Relaxed structures: ZrPtSe2Te2

In a sheet of ZrPtSe2Te2, every Zr atom was replaced by Mo or Hf. Each began in the structure of ZrPtSe2Te2, and the atoms and the in-plane lattice relaxed within its symmetry.

A sheet of ZrPtSe2Te2, relaxed in LDA (SIESTA):
6
Lattice="-6.2848 0 0 0 -3.7903 0 0 0 16.4882" pbc="T T F"
Se -4.113 0 6.499
Te -1.113 -1.895 6.698
Pt -3.392 -1.895 8.159
Zr -5.866 0 8.339
Te -2.232 0 9.636
Se -5.281 -1.895 10.035

A sheet of MoPtSe2Te2, unstable to distortion according to a learned potential, relaxed in r2SCAN (VASP) (doubtful: a missing or small moment may come from starting with too little spin, or none):
6
Lattice="-6.3004 0 0 0 -3.5991 0 0 0 16.4292" pbc="T T F"
Se -4.223 0 6.437
Te -1.072 -1.8 6.744
Pt -3.397 -1.8 8.129
Mo -5.884 0 8.18
Te -2.069 0 9.617
Se -5.406 -1.8 9.901

A sheet of MoPtSe2Te2, unstable to distortion according to a learned potential, relaxed in PBEsol (VASP):
6
Lattice="-6.1666 0 0 0 -3.5243 0 0 0 16.4292" pbc="T T F"
Se -4.152 0 6.389
Te -1.041 -1.762 6.734
Pt -3.36 -1.762 8.117
Mo -5.727 0 8.199
Te -1.999 0 9.628
Se -5.305 -1.762 9.941

A sheet of MoPtSe2Te2, unstable to distortion according to a learned potential, relaxed in LDA (SIESTA) (doubtful: this method may have relaxed the cell to another structure than the given one):
6
Lattice="-5.912 0 0 0 -3.558 0 0 0 16.4292" pbc="T T F"
Se -3.952 0 6.275
Te -0.746 -1.779 6.739
Pt -3.149 -1.779 7.861
Mo -5.311 0 8.4
Te -2.061 0 9.516
Se -5.473 -1.779 10.216

A sheet of HfPtSe2Te2, relaxed in LDA (SIESTA):
6
Lattice="-6.2541 0 0 0 -3.7664 0 0 0 16.4702" pbc="T T F"
Se -4.118 0 6.462
Te -1.091 -1.883 6.668
Pt -3.37 -1.883 8.121
Hf -5.838 0 8.298
Te -2.2 0 9.599
Se -5.272 -1.883 9.98

A sheet of MoPtSe2Te2, held on the lattice of ZrPtSe2Te2, spin-polarized, relaxed in r2SCAN (VASP):
6
Lattice="-6.4676 0 0 0 -3.8687 0 0 0 16.4882" pbc="T T F"
Se -4.269 0 6.698
Te -1.117 -1.934 6.765
Pt -3.379 -1.934 8.184
Mo -6.183 0 8.301
Te -2.248 0 9.615
Se -5.441 -1.934 9.802

A sheet of MoPtSe2Te2, held on the lattice of ZrPtSe2Te2, spin-polarized, relaxed in PBEsol (VASP):
6
Lattice="-6.3311 0 0 0 -3.8194 0 0 0 16.4882" pbc="T T F"
Se -4.217 0 6.566
Te -1.046 -1.91 6.888
Pt -3.457 -1.91 8.198
Mo -5.907 0 8.261
Te -2.105 0 9.563
Se -5.426 -1.91 9.889
